Computed properties of B12SiC (R3m)

This crystal was built from B6C (R-3m) by replacing 50% of the C by Si in an ordered pattern.

Method
The geometry is from r2SCAN (our DFT code, 500 eV cutoff) under symmetry constraints. Values from the hybrid HSE06 (our DFT code) and PBEsol (our DFT code) follow a separate relaxation.

Computing times, on virtual CPUs of a shared Intel Xeon server
Method | k-points | One run
r2SCAN (our DFT code) | 7×7×7 | 75 s on 1 CPU
r2SCAN (VASP) | 7×7×7 | not given
PBEsol (our DFT code) | 7×7×7 | 49 s on 1 CPU
rSCAN (GPAW) | 7×7×7 | not given
HSE06 (our DFT code) | 7×7×7 | 86 s on 4 CPUs
RPA@r2SCAN (VASP) | n/a | not given
One run is the wall time to compute the 14-atom cell from scratch, at fixed geometry with those k-points, plus any analysis of its bands, orbitals and charges, which differs between methods. The RPA's time for a cell covers about twenty starts of its program, on the primitive cell and several k-meshes, which count as one run.

An atom moved by 0.9 Å as the cell relaxed, so its bonds may not be those that it was built with. The formation energy's elemental references include diamond-cubic C. HSE06 tends to make a metal's bands too wide and its moments too large, so a GGA is often nearer to measurement. The density of states is a broadened average over interpolated bands, and can be 20% or more from the value at the Fermi level itself.

Properties
Method | Formation energy (eV/atom) | Volume per atom (Å³) | Bulk modulus (GPa) | Density of states within 0.4 eV of E_F (states/eV per atom)
r2SCAN | −0.009 | 8.00 | n/a | 0.19
HSE06 | 0.025 | 7.94 | n/a | 0.14
PBEsol | 0.005 | 7.94 | 210 | 0.21

It has no band gap in r2SCAN, and the states at the Fermi level are mainly B p. It has none in HSE06 either.

Stability
At 0 K, r2SCAN finds no imaginary vibration at the zone centre, though HSE06 finds it unstable against strain. The RPA's numerical error is about 5 meV per atom in a crystal with a clear gap and 15 in one without, or at times three times that, so it doesn't resolve smaller differences. In RPA@r2SCAN (VASP), at the r2SCAN geometry, this crystal's formation energy from the elements is 0.012 eV/atom.

Structure
{"space_group": "R3m (No. 160, hexagonal axes)", "abc_angstrom": [5.666, 5.666, 12.087], "angles": [90, 90, 120], "sites": [["B", "9b", 0.1108, 0.5554, 0.0545], ["B", "9b", 0.2133, 0.1066, 0.6169], ["B", "9b", 0.1736, 0.3471, 0.145], ["B", "9b", 0.5064, 0.0127, 0.1988], ["Si", "3a", 0, 0, 0.0549], ["C", "3a", 0, 0, 0.8993]]}